Relaxed structures: Sc2C

Biaxial strain was applied to Sc2C in the (0001) plane. Positive strain is tensile. The atoms and the rest of the lattice relaxed, so that the only stress is the imposed one.

Sc2C (P-3m1), relaxed in MS-PBEl (VASP):
{"group": "P-3m1", "cell": {"a": 3.358, "c": 5.686}, "sites": [["C", "1a", 0, 0, 0], ["Sc", "2d", "1/3", "2/3", 0.2179]]}

Sc2C (P-3m1), relaxed in r2SCAN+D3(BJ)-ATM (our DFT code):
{"group": "P-3m1", "cell": {"a": 3.31, "c": 5.627}, "sites": [["C", "1a", 0, 0, 0], ["Sc", "2d", "1/3", "2/3", 0.2189]]}

Sc2C (P-3m1), relaxed in WC (SIESTA):
{"group": "P-3m1", "cell": {"a": 3.293, "c": 5.618}, "sites": [["C", "1a", 0, 0, 0], ["Sc", "2d", "1/3", "2/3", 0.2179]]}

Sc2C (P-3m1), -1% biaxial strain in the (0001) plane, relaxed in r2SCAN (our DFT code):
{"group": "P-3m1", "cell": {"a": 3.29, "c": 5.671}, "sites": [["C", "1a", 0, 0, 0], ["Sc", "2d", "1/3", "2/3", 0.2181]]}

Sc2C (P-3m1), -1% biaxial strain in the (0001) plane, relaxed in PBEsol (our DFT code):
{"group": "P-3m1", "cell": {"a": 3.255, "c": 5.638}, "sites": [["C", "1a", 0, 0, 0], ["Sc", "2d", "1/3", "2/3", 0.218]]}

Sc2C (P-3m1), -1% biaxial strain in the (0001) plane, relaxed in MS-PBEl (VASP):
{"group": "P-3m1", "cell": {"a": 3.325, "c": 5.697}, "sites": [["C", "1a", 0, 0, 0], ["Sc", "2d", "1/3", "2/3", 0.2187]]}

Sc2C (P-3m1), -1% biaxial strain in the (0001) plane, relaxed in r2SCAN+D3(BJ)-ATM (our DFT code):
{"group": "P-3m1", "cell": {"a": 3.277, "c": 5.637}, "sites": [["C", "1a", 0, 0, 0], ["Sc", "2d", "1/3", "2/3", 0.2197]]}

Sc2C (P-3m1), -1% biaxial strain in the (0001) plane, relaxed in HSE06 (our DFT code):
{"group": "P-3m1", "cell": {"a": 3.286, "c": 5.655}, "sites": [["C", "1a", 0, 0, 0], ["Sc", "2d", "1/3", "2/3", 0.2186]]}

Sc2C (P-3m1), -1% biaxial strain in the (0001) plane, relaxed in WC (SIESTA):
{"group": "P-3m1", "cell": {"a": 3.26, "c": 5.631}, "sites": [["C", "1a", 0, 0, 0], ["Sc", "2d", "1/3", "2/3", 0.2188]]}

Sc2C (P-3m1), -0.5% biaxial strain in the (0001) plane, relaxed in r2SCAN (our DFT code):
{"group": "P-3m1", "cell": {"a": 3.306, "c": 5.666}, "sites": [["C", "1a", 0, 0, 0], ["Sc", "2d", "1/3", "2/3", 0.2178]]}

Sc2C (P-3m1), -0.5% biaxial strain in the (0001) plane, relaxed in PBEsol (our DFT code):
{"group": "P-3m1", "cell": {"a": 3.271, "c": 5.631}, "sites": [["C", "1a", 0, 0, 0], ["Sc", "2d", "1/3", "2/3", 0.2175]]}

Sc2C (P-3m1), -0.5% biaxial strain in the (0001) plane, relaxed in MS-PBEl (VASP):
{"group": "P-3m1", "cell": {"a": 3.341, "c": 5.692}, "sites": [["C", "1a", 0, 0, 0], ["Sc", "2d", "1/3", "2/3", 0.2183]]}

Sc2C (P-3m1), -0.5% biaxial strain in the (0001) plane, relaxed in r2SCAN+D3(BJ)-ATM (our DFT code):
{"group": "P-3m1", "cell": {"a": 3.293, "c": 5.632}, "sites": [["C", "1a", 0, 0, 0], ["Sc", "2d", "1/3", "2/3", 0.2193]]}

Sc2C (P-3m1), -0.5% biaxial strain in the (0001) plane, relaxed in HSE06 (our DFT code):
{"group": "P-3m1", "cell": {"a": 3.302, "c": 5.651}, "sites": [["C", "1a", 0, 0, 0], ["Sc", "2d", "1/3", "2/3", 0.2182]]}

Sc2C (P-3m1), -0.5% biaxial strain in the (0001) plane, relaxed in WC (SIESTA):
{"group": "P-3m1", "cell": {"a": 3.277, "c": 5.625}, "sites": [["C", "1a", 0, 0, 0], ["Sc", "2d", "1/3", "2/3", 0.2184]]}

Sc2C (P-3m1), +0.5% biaxial strain in the (0001) plane, relaxed in r2SCAN (our DFT code):
{"group": "P-3m1", "cell": {"a": 3.339, "c": 5.655}, "sites": [["C", "1a", 0, 0, 0], ["Sc", "2d", "1/3", "2/3", 0.2169]]}

Sc2C (P-3m1), +0.5% biaxial strain in the (0001) plane, relaxed in PBEsol (our DFT code):
{"group": "P-3m1", "cell": {"a": 3.304, "c": 5.618}, "sites": [["C", "1a", 0, 0, 0], ["Sc", "2d", "1/3", "2/3", 0.2167]]}

Sc2C (P-3m1), +0.5% biaxial strain in the (0001) plane, relaxed in MS-PBEl (VASP):
{"group": "P-3m1", "cell": {"a": 3.375, "c": 5.681}, "sites": [["C", "1a", 0, 0, 0], ["Sc", "2d", "1/3", "2/3", 0.2175]]}

Sc2C (P-3m1), +0.5% biaxial strain in the (0001) plane, relaxed in r2SCAN+D3(BJ)-ATM (our DFT code):
{"group": "P-3m1", "cell": {"a": 3.327, "c": 5.621}, "sites": [["C", "1a", 0, 0, 0], ["Sc", "2d", "1/3", "2/3", 0.2184]]}

Sc2C (P-3m1), +0.5% biaxial strain in the (0001) plane, relaxed in HSE06 (our DFT code):
{"group": "P-3m1", "cell": {"a": 3.335, "c": 5.642}, "sites": [["C", "1a", 0, 0, 0], ["Sc", "2d", "1/3", "2/3", 0.2174]]}

Sc2C (P-3m1), +0.5% biaxial strain in the (0001) plane, relaxed in WC (SIESTA):
{"group": "P-3m1", "cell": {"a": 3.31, "c": 5.611}, "sites": [["C", "1a", 0, 0, 0], ["Sc", "2d", "1/3", "2/3", 0.2175]]}

Sc2C (P-3m1), +1% biaxial strain in the (0001) plane, relaxed in r2SCAN (our DFT code):
{"group": "P-3m1", "cell": {"a": 3.356, "c": 5.65}, "sites": [["C", "1a", 0, 0, 0], ["Sc", "2d", "1/3", "2/3", 0.2164]]}

Sc2C (P-3m1), +1% biaxial strain in the (0001) plane, relaxed in PBEsol (our DFT code):
{"group": "P-3m1", "cell": {"a": 3.32, "c": 5.611}, "sites": [["C", "1a", 0, 0, 0], ["Sc", "2d", "1/3", "2/3", 0.2162]]}

Sc2C (P-3m1), +1% biaxial strain in the (0001) plane, relaxed in LDA (GPAW):
{"group": "P-3m1", "cell": {"a": 3.286, "c": 5.545}, "sites": [["C", "1a", 0, 0, 0], ["Sc", "2d", "1/3", "2/3", 0.2166]]}

Sc2C (P-3m1), +1% biaxial strain in the (0001) plane, relaxed in MS-PBEl (VASP):
{"group": "P-3m1", "cell": {"a": 3.392, "c": 5.676}, "sites": [["C", "1a", 0, 0, 0], ["Sc", "2d", "1/3", "2/3", 0.2171]]}

Sc2C (P-3m1), +1% biaxial strain in the (0001) plane, relaxed in r2SCAN+D3(BJ)-ATM (our DFT code):
{"group": "P-3m1", "cell": {"a": 3.343, "c": 5.616}, "sites": [["C", "1a", 0, 0, 0], ["Sc", "2d", "1/3", "2/3", 0.218]]}

Sc2C (P-3m1), +1% biaxial strain in the (0001) plane, relaxed in HSE06 (our DFT code):
{"group": "P-3m1", "cell": {"a": 3.352, "c": 5.638}, "sites": [["C", "1a", 0, 0, 0], ["Sc", "2d", "1/3", "2/3", 0.2169]]}

Sc2C (P-3m1), +1% biaxial strain in the (0001) plane, relaxed in WC (SIESTA):
{"group": "P-3m1", "cell": {"a": 3.326, "c": 5.605}, "sites": [["C", "1a", 0, 0, 0], ["Sc", "2d", "1/3", "2/3", 0.2171]]}

Sc2C (P-3m1), +1% biaxial strain in the (0001) plane, other dimensions held, relaxed in r2SCAN (our DFT code):
{"group": "P-3m1", "cell": {"a": 3.356, "c": 5.661}, "sites": [["C", "1a", 0, 0, 0], ["Sc", "2d", "1/3", "2/3", 0.2161]]}

Sc2C (P-3m1), +1% biaxial strain in the (0001) plane, other dimensions held, relaxed in PBEsol (our DFT code):
{"group": "P-3m1", "cell": {"a": 3.32, "c": 5.625}, "sites": [["C", "1a", 0, 0, 0], ["Sc", "2d", "1/3", "2/3", 0.2158]]}

Sc2C (P-3m1), +1% biaxial strain in the (0001) plane, other dimensions held, relaxed in MS-PBEl (VASP):
{"group": "P-3m1", "cell": {"a": 3.392, "c": 5.688}, "sites": [["C", "1a", 0, 0, 0], ["Sc", "2d", "1/3", "2/3", 0.2168]]}

Sc2C (P-3m1), +1% biaxial strain in the (0001) plane, other dimensions held, relaxed in r2SCAN+D3(BJ)-ATM (our DFT code):
{"group": "P-3m1", "cell": {"a": 3.343, "c": 5.626}, "sites": [["C", "1a", 0, 0, 0], ["Sc", "2d", "1/3", "2/3", 0.2177]]}

Sc2C (P-3m1), +1% biaxial strain in the (0001) plane, other dimensions held, relaxed in HSE06 (our DFT code):
{"group": "P-3m1", "cell": {"a": 3.352, "c": 5.647}, "sites": [["C", "1a", 0, 0, 0], ["Sc", "2d", "1/3", "2/3", 0.2167]]}

Sc2C (P-3m1), +1% biaxial strain in the (0001) plane, other dimensions held, relaxed in WC (SIESTA):
{"group": "P-3m1", "cell": {"a": 3.326, "c": 5.618}, "sites": [["C", "1a", 0, 0, 0], ["Sc", "2d", "1/3", "2/3", 0.2167]]}
